Relaxed structures: Mg2Y

In Mg2Y, every Y atom was replaced by Sc, La, Dy or Lu. Each began in the structure of Mg2Y, and the atoms and the lattice relaxed within its symmetry.

Mg2Y (P63/mmc), unstable to distortion according to a learned potential, relaxed in PBEsol (VASP):
{"group": "P6_3/mmc", "cell": {"a": 3.314, "c": 16.28}, "sites": [["Mg", "4f", "1/3", "2/3", 0.5787], ["Y", "2c", "1/3", "2/3", 0.25]]}

Mg2Y (P63/mmc), unstable to distortion according to a learned potential, relaxed in LDA (Quantum ESPRESSO):
{"group": "P6_3/mmc", "cell": {"a": 3.253, "c": 16.145}, "sites": [["Mg", "4f", "1/3", "2/3", 0.5785], ["Y", "2c", "1/3", "2/3", 0.25]]}

Mg2Y (P63/mmc), unstable to distortion according to a learned potential, relaxed in WC (SIESTA):
{"group": "P6_3/mmc", "cell": {"a": 3.32, "c": 16.3}, "sites": [["Mg", "4f", "1/3", "2/3", 0.579], ["Y", "2c", "1/3", "2/3", 0.25]]}

Mg2Sc (P63/mmc), relaxed in PBEsol (VASP):
{"group": "P6_3/mmc", "cell": {"a": 3.2, "c": 15.644}, "sites": [["Mg", "4f", "1/3", "2/3", 0.5833], ["Sc", "2c", "1/3", "2/3", 0.25]]}

Mg2La (P63/mmc), unstable to distortion according to a learned potential, relaxed in PBEsol (VASP):
{"group": "P6_3/mmc", "cell": {"a": 3.275, "c": 17.186}, "sites": [["La", "2c", "1/3", "2/3", 0.25], ["Mg", "4f", "1/3", "2/3", 0.5756]]}

Mg2La (P63/mmc), unstable to distortion according to a learned potential, relaxed in LDA (Quantum ESPRESSO):
{"group": "P6_3/mmc", "cell": {"a": 3.243, "c": 16.919}, "sites": [["La", "2c", "1/3", "2/3", 0.25], ["Mg", "4f", "1/3", "2/3", 0.5754]]}

Mg2Dy (P63/mmc), spin-polarized, relaxed in PBEsol (VASP):
{"group": "P6_3/mmc", "cell": {"a": 3.262, "c": 16.488}, "sites": [["Dy", "2c", "1/3", "2/3", 0.25], ["Mg", "4f", "1/3", "2/3", 0.5786]]}

Mg2Lu (P63/mmc), relaxed in WC (SIESTA):
{"group": "P6_3/mmc", "cell": {"a": 3.251, "c": 16.094}, "sites": [["Lu", "2c", "1/3", "2/3", 0.25], ["Mg", "4f", "1/3", "2/3", 0.5811]]}

Mg2Sc (P63/mmc), held on the lattice of Mg2Y, relaxed in PBEsol (VASP):
{"group": "P6_3/mmc", "cell": {"a": 3.314, "c": 16.28}, "sites": [["Mg", "4f", "1/3", "2/3", 0.5851], ["Sc", "2c", "1/3", "2/3", 0.25]]}
